Crystal record: Ag6Bi2SC4O16 (Fd-3)

Ag6Bi2SC4O16 was built from Na6Bi2SC4O16 (Fd-3) by replacing Na by Ag.

Method
Structure relaxed by r2SCAN in our DFT code. Also run on that structure: the hybrid revM06 (VASP). Relaxed separately: PBEsol (our DFT code) and the machine-learned potential MACE-MPA-0.

Computing times, on virtual CPUs of a shared AMD EPYC server
Method | k-points | One run
r2SCAN (our DFT code) | 4×4×4 | 88 s on 4 CPUs
r2SCAN (VASP) | 4×4×4 | not given
PBEsol (our DFT code) | 4×4×4 | 88 s on 2 CPUs
TM (VASP) | 4×4×4 | not given
r2SCAN (our DFT code, second run) | 4×4×4 | 55 s on 4 CPUs
revM06 (VASP) | 2×2×2 | not given
HSE06 (our DFT code) | 4×4×4 | 3 min on 16 CPUs
MACE-MPA-0 | n/a | 1.2 s on 1 CPU
One run is the wall time to compute the 58-atom cell from scratch, at fixed geometry with those k-points, plus any analysis of its bands, orbitals and charges, which differs between methods.

A machine-learned potential finds that this structure, once disturbed, distorts and gains at least 78 meV per atom. Spin-orbit coupling is left out of the properties listed below, though the crystal holds Bi. The formation energy's elemental references include diamond-cubic C and the S8 molecule. revM06 is a global hybrid meta-GGA of the Minnesota family, with many parameters that were fitted to molecules. revM06 typically makes a semiconductor's gap 1.3 eV too wide.

Structure
The crystal is cubic, Fd-3 (No. 203, origin choice 1), with a = 14.761 Å. Its sites are C 32e (0.1438, 0.1438, 0.3562); O 96g (0.0863, 0.2906, 0.1373), 32e (0.0584, 0.0584, 0.5584); Ag 48f (0, 0, 0.2872); S 8b (0, 0, 1/2); Bi 16c (0.1250, 0.1250, 0.1250). Ag has 6 O at 2.39 to 2.58 Å; Bi has 6 O at 2.52 Å; C has 3 O at 1.29 Å.

Stability
At 0 K, PBEsol finds it unstable, with imaginary vibration at the zone centre (down to 37i cm⁻¹).

Properties
Method | Band gap (eV) | Formation energy (eV/atom) | Volume per atom (Å³) | Highest TO phonon at Γ (cm⁻¹)
r2SCAN | 0.00 | −0.910 | 13.86 | n/a
PBEsol | 0.00 | −0.838 | 13.72 | 1337
MACE-MPA-0 | n/a | −1.033 | 14.51 | 1351
revM06 | 0.75 | n/a | n/a | n/a

It has no band gap in r2SCAN. It has none in HSE06 either.